Relaxed structures: Ag2Cu3NiSn2

One point defect at a time was put into Ag2Cu3NiSn2: Ni-on-Cu antisite (next to 4 Ag, 4 Cu and 4 Sn); Ni-on-Ag antisite; Cu-on-Sn antisite (site 1 of 2). The perfect cell has 32 atoms. Its lattice was held, and the atoms relaxed.

Ag2Cu3NiSn2 (Pmm2), relaxed in r2SCAN:
{"group": "Pmm2", "cell": {"a": 4.42, "b": 5.509, "c": 5.056}, "sites": [["Ag", "2h", 0.5, 0.2473, 0.8529], ["Cu", "1b", 0, 0.5, 0.684], ["Cu", "2g", 0, 0.2472, 0.1572], ["Ni", "1c", 0.5, 0, 0.333], ["Sn", "1a", 0, 0, 0.6191], ["Sn", "1d", 0.5, 0.5, 0.3436]]}

Ag2Cu3NiSn2 (Pmm2), relaxed in PBEsol:
{"group": "Pmm2", "cell": {"a": 4.391, "b": 5.478, "c": 5.013}, "sites": [["Ag", "2h", 0.5, 0.2473, 0.852], ["Cu", "1b", 0, 0.5, 0.6864], ["Cu", "2g", 0, 0.2474, 0.1569], ["Ni", "1c", 0.5, 0, 0.3306], ["Sn", "1a", 0, 0, 0.6207], ["Sn", "1d", 0.5, 0.5, 0.3446]]}

Ag2Cu3NiSn2 (Pmm2), relaxed in r2SCAN+rVV10:
{"group": "Pmm2", "cell": {"a": 4.406, "b": 5.485, "c": 5.016}, "sites": [["Ag", "2h", 0.5, 0.2474, 0.8526], ["Cu", "1b", 0, 0.5, 0.6818], ["Cu", "2g", 0, 0.2475, 0.1573], ["Ni", "1c", 0.5, 0, 0.3337], ["Sn", "1a", 0, 0, 0.6212], ["Sn", "1d", 0.5, 0.5, 0.3436]]}

A neutral Ni-on-Cu antisite (next to 4 Ag, 4 Cu and 4 Sn) in Ag2Cu3NiSn2 (Pmm2), 32-atom cell, relaxed in r2SCAN:
{"group": "Imm2", "cell": {"a": 8.84, "b": 11.019, "c": 10.113}, "sites": [["Ag", "8e", 0.2417, 0.1266, 0.9278], ["Ag", "8e", 0.2498, 0.3744, 0.9276], ["Cu", "2a", 0, 0, 0.3396], ["Cu", "2a", 0, 0, 0.828], ["Cu", "2b", 0, 0.5, 0.3501], ["Cu", "4d", 0, 0.1234, 0.0886], ["Cu", "4d", 0, 0.1236, 0.5809], ["Cu", "4d", 0, 0.371, 0.0776], ["Cu", "4d", 0, 0.3711, 0.5724], ["Ni", "2b", 0, 0.5, 0.8151], ["Ni", "8e", 0.248, 0.2509, 0.1684], ["Sn", "4c", 0.2456, 0.5, 0.1724], ["Sn", "4c", 0.2463, 0.5, 0.6727], ["Sn", "4d", 0, 0.2528, 0.315], ["Sn", "4d", 0, 0.2576, 0.8066]]}

A neutral Ni-on-Cu antisite (next to 4 Ag, 4 Cu and 4 Sn) in Ag2Cu3NiSn2 (Pmm2), 32-atom cell, relaxed in PBEsol:
{"group": "Imm2", "cell": {"a": 8.783, "b": 10.957, "c": 10.026}, "sites": [["Ag", "8e", 0.2455, 0.1266, 0.927], ["Ag", "8e", 0.2484, 0.1257, 0.427], ["Cu", "2a", 0, 0, 0.3398], ["Cu", "2a", 0, 0, 0.8365], ["Cu", "2b", 0, 0.5, 0.3487], ["Cu", "4d", 0, 0.1233, 0.0837], ["Cu", "4d", 0, 0.1243, 0.5819], ["Cu", "4d", 0, 0.3714, 0.5752], ["Cu", "4d", 0, 0.3741, 0.0752], ["Ni", "2b", 0, 0.5, 0.8225], ["Ni", "8e", 0.2494, 0.2504, 0.1666], ["Sn", "4c", 0.2461, 0.5, 0.6736], ["Sn", "4c", 0.2472, 0.5, 0.1732], ["Sn", "4d", 0, 0.2522, 0.3118], ["Sn", "4d", 0, 0.2565, 0.8104]]}

A neutral Ni-on-Cu antisite (next to 4 Ag, 4 Cu and 4 Sn) in Ag2Cu3NiSn2 (Pmm2), 32-atom cell, relaxed in r2SCAN+rVV10:
{"group": "Imm2", "cell": {"a": 8.812, "b": 10.97, "c": 10.032}, "sites": [["Ag", "8e", 0.2437, 0.1265, 0.9273], ["Ag", "8e", 0.2495, 0.1256, 0.4274], ["Cu", "2a", 0, 0, 0.3387], ["Cu", "2a", 0, 0, 0.8316], ["Cu", "2b", 0, 0.5, 0.3468], ["Cu", "4d", 0, 0.1236, 0.0859], ["Cu", "4d", 0, 0.1242, 0.5811], ["Cu", "4d", 0, 0.3717, 0.5736], ["Cu", "4d", 0, 0.3729, 0.077], ["Ni", "2b", 0, 0.5, 0.8182], ["Ni", "8e", 0.2487, 0.2506, 0.1684], ["Sn", "4c", 0.2463, 0.5, 0.6729], ["Sn", "4c", 0.2469, 0.5, 0.1726], ["Sn", "4d", 0, 0.2522, 0.3141], ["Sn", "4d", 0, 0.2571, 0.809]]}

A neutral Ni-on-Ag antisite in Ag2Cu3NiSn2 (Pmm2), 32-atom cell, relaxed in r2SCAN:
32
Lattice="-4.4199 -5.5093 -5.0564 4.4199 5.5093 -5.0564 4.4199 -5.5093 -5.0564" pbc="T T T"
Sn 4.494 -5.416 -13.305
Ni 2.21 -5.457 -11.857
Sn 2.21 -2.756 -11.888
Cu 4.416 -4.172 -10.869
Cu 4.447 -1.452 -10.902
Ag 2.21 -6.837 -9.414
Ag 2.21 -4.11 -9.358
Ag 2.21 -1.305 -9.388
Ag 6.63 -1.362 -9.317
Cu 0.053 -8.238 -8.674
Cu -0.006 -2.715 -8.451
Cu 4.426 -2.715 -8.451
Sn 4.346 0.093 -8.248
Sn -0.006 -5.507 -8.147
Sn 2.21 2.695 -6.89
Sn 2.21 -2.792 -6.783
Ni 2.21 0.011 -6.754
Ni 2.21 -5.554 -6.726
Ni -2.21 -5.509 -6.67
Sn -2.21 -2.843 -6.657
Cu 0 -1.336 -5.949
Cu 4.42 -1.336 -5.949
Cu 4.424 1.337 -5.812
Cu 4.393 4.057 -5.845
Cu -0.085 -4.249 -5.745
Cu 4.505 -4.249 -5.745
Ag 2.21 -4.14 -4.329
Ag 2.21 -1.335 -4.34
Ag 2.21 1.395 -4.298
Ni -2.21 -4.116 -4.184
Cu -0.053 -2.729 -3.618
Sn 0.006 0.003 -3.09

A neutral Ni-on-Ag antisite in Ag2Cu3NiSn2 (Pmm2), 32-atom cell, relaxed in PBEsol:
32
Lattice="-4.3914 -5.4785 -5.0129 4.3914 5.4785 -5.0129 4.3914 -5.4785 -5.0129" pbc="T T T"
Sn 2.196 -2.739 -11.785
Ni 2.196 -5.447 -11.739
Cu 4.388 -4.144 -10.782
Cu 4.415 -1.432 -10.808
Ag 2.196 -6.812 -9.321
Ag 2.196 -4.097 -9.278
Ag 2.196 -1.304 -9.297
Ag 6.587 -1.355 -9.239
Cu 0.047 -8.197 -8.582
Cu -0.005 -2.704 -8.4
Cu 4.397 -2.704 -8.4
Sn 0.069 0.084 -8.182
Sn 4.322 0.084 -8.182
Sn -0.006 -5.474 -8.089
Sn 2.196 2.682 -6.829
Ni 2.196 -5.518 -6.656
Sn 2.196 -2.774 -6.732
Ni 2.196 0.007 -6.681
Ni -2.196 -5.47 -6.598
Sn -2.196 -2.813 -6.622
Cu 0.001 -1.332 -5.881
Cu 4.39 -1.332 -5.881
Cu 4.395 1.334 -5.769
Cu 4.368 4.047 -5.795
Cu -0.076 -4.204 -5.707
Cu 4.467 -4.204 -5.707
Ag 2.196 -4.118 -4.284
Ag 2.196 -1.332 -4.292
Ag 2.196 1.383 -4.259
Ni -2.196 -4.099 -4.168
Cu -0.047 -2.718 -3.569
Sn 0.006 0.004 -3.076

A neutral Ni-on-Ag antisite in Ag2Cu3NiSn2 (Pmm2), 32-atom cell, relaxed in r2SCAN+rVV10:
32
Lattice="-4.4059 -5.485 -5.0161 4.4059 5.485 -5.0161 4.4059 -5.485 -5.0161" pbc="T T T"
Ni 2.203 -5.451 -11.763
Sn 2.203 -2.745 -11.792
Cu 4.402 -4.149 -10.79
Cu 4.431 -1.439 -10.819
Ag 2.203 -6.817 -9.326
Ag 2.203 -4.098 -9.287
Ag 2.203 -1.306 -9.312
Ag 6.609 -1.36 -9.249
Cu 0.048 -8.205 -8.573
Cu -0.007 -2.706 -8.381
Cu 4.413 -2.706 -8.381
Sn 0.072 0.085 -8.192
Sn 4.334 0.085 -8.192
Sn -0.006 -5.479 -8.095
Sn 2.203 2.682 -6.829
Ni 2.203 -5.524 -6.678
Sn 2.203 -2.776 -6.731
Ni 2.203 0.003 -6.702
Ni -2.203 -5.477 -6.618
Sn -2.203 -2.821 -6.611
Cu 0 -1.33 -5.888
Cu 4.405 -1.33 -5.888
Cu 4.41 1.336 -5.774
Cu 4.381 4.046 -5.803
Cu -0.079 -4.209 -5.708
Cu 4.485 -4.209 -5.708
Ag 2.203 -4.125 -4.292
Ag 2.203 -1.333 -4.298
Ag 2.203 1.385 -4.264
Ni -2.203 -4.102 -4.16
Cu -0.048 -2.72 -3.557
Sn 0.006 0.006 -3.078

A neutral Cu-on-Sn antisite (site 1 of 2) in Ag2Cu3NiSn2 (Pmm2), 32-atom cell, relaxed in r2SCAN:
{"group": "Imm2", "cell": {"a": 8.84, "b": 11.019, "c": 10.113}, "sites": [["Ag", "8e", 0.2437, 0.1223, 0.9214], ["Ag", "8e", 0.2468, 0.1238, 0.4283], ["Cu", "2a", 0, 0, 0.8181], ["Cu", "4d", 0, 0.1174, 0.6021], ["Cu", "4d", 0, 0.1181, 0.0712], ["Cu", "4d", 0, 0.2422, 0.8327], ["Cu", "4d", 0, 0.2513, 0.3473], ["Cu", "4d", 0, 0.3769, 0.575], ["Cu", "4d", 0, 0.3773, 0.0746], ["Ni", "4c", 0.2458, 0, 0.6702], ["Ni", "4c", 0.2498, 0.5, 0.6637], ["Sn", "2a", 0, 0, 0.3078], ["Sn", "2b", 0, 0.5, 0.3093], ["Sn", "2b", 0, 0.5, 0.8083], ["Sn", "8e", 0.2478, 0.2493, 0.1711]]}

A neutral Cu-on-Sn antisite (site 1 of 2) in Ag2Cu3NiSn2 (Pmm2), 32-atom cell, relaxed in PBEsol:
{"group": "Imm2", "cell": {"a": 8.783, "b": 10.957, "c": 10.026}, "sites": [["Ag", "8e", 0.2444, 0.1222, 0.9209], ["Ag", "8e", 0.2473, 0.1239, 0.4278], ["Cu", "2a", 0, 0, 0.8183], ["Cu", "4d", 0, 0.118, 0.6], ["Cu", "4d", 0, 0.1182, 0.0706], ["Cu", "4d", 0, 0.2421, 0.834], ["Cu", "4d", 0, 0.2508, 0.3501], ["Cu", "4d", 0, 0.3769, 0.5756], ["Cu", "4d", 0, 0.3771, 0.0744], ["Ni", "4c", 0.2456, 0, 0.6691], ["Ni", "4c", 0.2497, 0.5, 0.6625], ["Sn", "2a", 0, 0, 0.3089], ["Sn", "2b", 0, 0.5, 0.3096], ["Sn", "2b", 0, 0.5, 0.8095], ["Sn", "8e", 0.2472, 0.2491, 0.1715]]}

A neutral Cu-on-Sn antisite (site 1 of 2) in Ag2Cu3NiSn2 (Pmm2), 32-atom cell, relaxed in r2SCAN+rVV10:
{"group": "Imm2", "cell": {"a": 8.812, "b": 10.97, "c": 10.032}, "sites": [["Ag", "8e", 0.2432, 0.3778, 0.9215], ["Ag", "8e", 0.2476, 0.376, 0.4278], ["Cu", "2b", 0, 0.5, 0.8178], ["Cu", "4d", 0, 0.1231, 0.5745], ["Cu", "4d", 0, 0.1232, 0.0755], ["Cu", "4d", 0, 0.2489, 0.346], ["Cu", "4d", 0, 0.2578, 0.8325], ["Cu", "4d", 0, 0.3815, 0.0728], ["Cu", "4d", 0, 0.3823, 0.5997], ["Ni", "4c", 0.2456, 0.5, 0.6702], ["Ni", "4c", 0.25, 0.5, 0.1643], ["Sn", "2a", 0, 0, 0.3107], ["Sn", "2a", 0, 0, 0.8089], ["Sn", "2b", 0, 0.5, 0.3104], ["Sn", "8e", 0.2482, 0.2506, 0.171]]}
